Relaxed structures: MoN

Biaxial strain was applied to MoN in the (0001) plane. Positive strain is tensile. The atoms and the rest of the lattice relaxed, so that the only stress is the imposed one.

MoN (P63mc), +1.2% biaxial strain in the (0001) plane, relaxed in PBE (VASP):
{"group": "P6_3mc", "cell": {"a": 5.822, "c": 5.621}, "sites": [["Mo", "2a", 0, 0, 0.4847], ["Mo", "6c", 0.027, 0.5135, 0.9928], ["N", "2b", "1/3", "2/3", 0.7197], ["N", "6c", 0.1662, 0.3325, 0.2481]]}

MoN (P63mc), +2.4% biaxial strain in the (0001) plane, relaxed in PBE (VASP):
{"group": "P6_3mc", "cell": {"a": 5.891, "c": 5.581}, "sites": [["Mo", "2a", 0, 0, 0.4849], ["Mo", "6c", 0.0301, 0.5151, 0.9928], ["N", "2b", "1/3", "2/3", 0.7187], ["N", "6c", 0.166, 0.332, 0.2483]]}

MoN (P63mc), +2.4% biaxial strain in the (0001) plane, other dimensions held, relaxed in PBE (VASP):
{"group": "P6_3mc", "cell": {"a": 5.891, "c": 5.66}, "sites": [["Mo", "2a", 0, 0, 0.4827], ["Mo", "6c", 0.0296, 0.5148, 0.9935], ["N", "2b", "1/3", "2/3", 0.7208], ["N", "6c", 0.1661, 0.3321, 0.2476]]}
